Tetragonal ScTiCu4 from first principles

ScTiCu4 was built from ScZrCu4 (P4/mmm) by replacing Zr by Ti.

Structure relaxed by PBEsol in the program GPAW. Also run on that structure: r2SCAN (Quantum ESPRESSO) and LDA (VASP). Relaxed separately: the machine-learned potential PET-OMat-S.

Computing times, on virtual CPUs of a shared Intel Xeon server
Method | k-points | One run
PBEsol (GPAW) | 11×11×5 | 2.2 min on 4 CPUs
LDA (VASP) | 11×11×5 | not given
r2SCAN (Quantum ESPRESSO) | 11×11×5 | not given
PET-OMat-S | n/a | under 1 s on 1 CPU
PBEsol+DMFT (w2dynamics) | 14×14×6 | not given
One run is the wall time to compute the 6-atom cell from scratch, at fixed geometry with those k-points, plus any analysis of its bands, orbitals and charges, which differs between methods. DMFT's k-points and times are for primitive cells, which can have fewer atoms, and one run covers its bands and all the iterations of its loop.

The density of states is a broadened average over interpolated bands, and can be 20% or more from the value at the Fermi level itself. The spins were started parallel, and another order may lie lower.

The crystal is tetragonal (P4/mmm). Its primitive cell in POSCAR format:
ScTiCu4
1.0
3.1895 0 0
0 3.1895 0
0 0 8.1241
Sc Cu Ti
1 4 1
Direct
0 0 0
0 0 0.3354
0 0 0.6646
0.5 0.5 0.1825
0.5 0.5 0.8175
0.5 0.5 0.5

Property | Method and value
Formation energy (eV/atom) | PBEsol gives −0.192, PET-OMat-S gives −0.184
Spin moment per atom (μB) | PBEsol gives 0.05, r2SCAN gives 0.09, LDA gives 0.00
Volume per atom (Å³) | PBEsol gives 13.77, PET-OMat-S gives 14.28
Bulk modulus (GPa) | PET-OMat-S gives 117
Density of states at E_F (states/eV per atom) | PBEsol gives 0.45, r2SCAN gives 0.30, LDA gives 0.54

It has no band gap in PBEsol, and the states at the Fermi level are mainly Ti d and Cu d. Dynamical mean-field theory (PBEsol+DMFT in w2dynamics; U = 3.7 eV and J = 0.57 eV on Ti d) describes the paramagnet at 600 K. Such results depend on U and J. The paramagnet is a Fermi liquid. It has a mass enhancement of 1.3 and no large unscreened d moment.

At 0 K, PET-OMat-S finds it unstable, with imaginary vibration in a supercell of 24 atoms (down to 29i cm⁻¹).